Relaxed structures: TiPd2Zn3

Films of TiPd2Zn3 with (110) faces were cut to different thicknesses. Each has the bulk's composition, and bare surfaces. The in-plane lattice was held at the bulk's, and all atoms relaxed.

The (110) surface of TiPd2Zn3 (P4mm), 4.5 Å film, spin-polarized, relaxed in r2SCAN:
12
Lattice="8.6055 0 0 0 4.4984 0 0 0 15.2421" pbc="T T F"
Zn 1.637 0 6.262
Zn 4.329 0 6.306
Zn 5.631 2.249 6.439
Pd 7.128 0 6.612
Ti 0.088 2.249 6.648
Pd 2.89 2.249 6.681
Ti 0.088 0 8.595
Pd 2.89 0 8.561
Pd 7.128 2.249 8.63
Zn 5.631 0 8.803
Zn 4.329 2.249 8.936
Zn 1.637 2.249 8.98

The (110) surface of TiPd2Zn3 (P4mm), 4.5 Å film, spin-polarized, relaxed in PBEsol:
12
Lattice="8.4764 0 0 0 4.4924 0 0 0 15.2421" pbc="T T F"
Zn 1.538 0 6.28
Zn 4.231 0 6.342
Zn 5.563 2.246 6.5
Pd 7.213 0 6.615
Ti 0.046 2.246 6.556
Pd 2.787 2.246 6.691
Pd 2.787 0 8.551
Pd 7.213 2.246 8.627
Ti 0.046 0 8.686
Zn 5.563 0 8.743
Zn 4.231 2.246 8.901
Zn 1.538 2.246 8.962

The (110) surface of TiPd2Zn3 (P4mm), 6.7 Å film, spin-polarized, relaxed in r2SCAN:
18
Lattice="8.6055 0 0 0 4.4984 0 0 0 17.4843" pbc="T T F"
Zn 5.652 2.249 6.346
Zn 4.339 0 6.368
Zn 1.6 0 6.465
Ti 8.548 2.249 6.542
Pd 7.179 0 6.612
Pd 2.932 2.249 6.625
Ti 0.021 0 8.742
Pd 3.005 0 8.742
Zn 5.687 0 8.742
Zn 1.561 2.249 8.742
Zn 4.379 2.249 8.742
Pd 7.173 2.249 8.742
Pd 7.179 0 10.873
Pd 2.932 2.249 10.859
Ti 8.548 2.249 10.942
Zn 1.6 0 11.019
Zn 4.339 0 11.117
Zn 5.652 2.249 11.138

The (110) surface of TiPd2Zn3 (P4mm), 6.7 Å film, spin-polarized, relaxed in PBEsol:
18
Lattice="8.4764 0 0 0 4.4924 0 0 0 17.4843" pbc="T T F"
Zn 1.541 0 6.45
Zn 4.256 0 6.385
Zn 5.575 2.246 6.35
Ti 8.407 2.246 6.517
Pd 7.104 0 6.617
Pd 2.856 2.246 6.645
Ti 0.076 0 8.742
Pd 2.945 0 8.742
Zn 5.618 0 8.742
Zn 1.51 2.246 8.742
Zn 4.328 2.246 8.742
Pd 7.133 2.246 8.742
Pd 2.856 2.246 10.84
Pd 7.104 0 10.868
Zn 1.541 0 11.034
Ti 8.407 2.246 10.967
Zn 4.256 0 11.1
Zn 5.575 2.246 11.134

The (110) surface of TiPd2Zn3 (P4mm), 9.0 Å film, spin-polarized, relaxed in r2SCAN:
24
Lattice="8.6055 0 0 0 4.4984 0 0 0 19.7264" pbc="T T F"
Zn 1.62 0 6.326
Zn 4.328 0 6.316
Pd 7.168 0 6.501
Zn 5.646 2.249 6.459
Ti 0.01 2.249 6.562
Pd 2.892 2.249 6.683
Ti 0.002 0 8.602
Pd 2.948 0 8.629
Zn 5.713 0 8.624
Pd 7.195 2.249 8.832
Zn 1.553 2.249 8.878
Zn 4.332 2.249 8.878
Zn 1.553 0 10.849
Zn 4.332 0 10.848
Pd 7.195 0 10.894
Ti 0.002 2.249 11.125
Pd 2.948 2.249 11.098
Zn 5.713 2.249 11.103
Pd 2.892 0 13.043
Ti 0.01 0 13.165
Pd 7.168 2.249 13.225
Zn 5.646 0 13.267
Zn 1.62 2.249 13.4
Zn 4.328 2.249 13.41

The (110) surface of TiPd2Zn3 (P4mm), 9.0 Å film, spin-polarized, relaxed in PBEsol:
24
Lattice="8.4764 0 0 0 4.4924 0 0 0 19.7264" pbc="T T F"
Zn 1.542 0 6.344
Zn 4.239 0 6.326
Zn 5.562 2.246 6.445
Pd 7.14 0 6.524
Ti 8.443 2.246 6.546
Pd 2.822 2.246 6.696
Ti 0.031 0 8.643
Pd 2.898 0 8.625
Zn 5.637 0 8.625
Pd 7.124 2.246 8.781
Zn 1.52 2.246 8.859
Zn 4.277 2.246 8.876
Zn 1.52 0 10.868
Zn 4.277 0 10.85
Pd 7.124 0 10.946
Ti 0.031 2.246 11.083
Pd 2.898 2.246 11.101
Zn 5.637 2.246 11.102
Pd 2.822 0 13.03
Ti 8.443 0 13.18
Pd 7.14 2.246 13.202
Zn 5.562 0 13.282
Zn 1.542 2.246 13.382
Zn 4.239 2.246 13.4
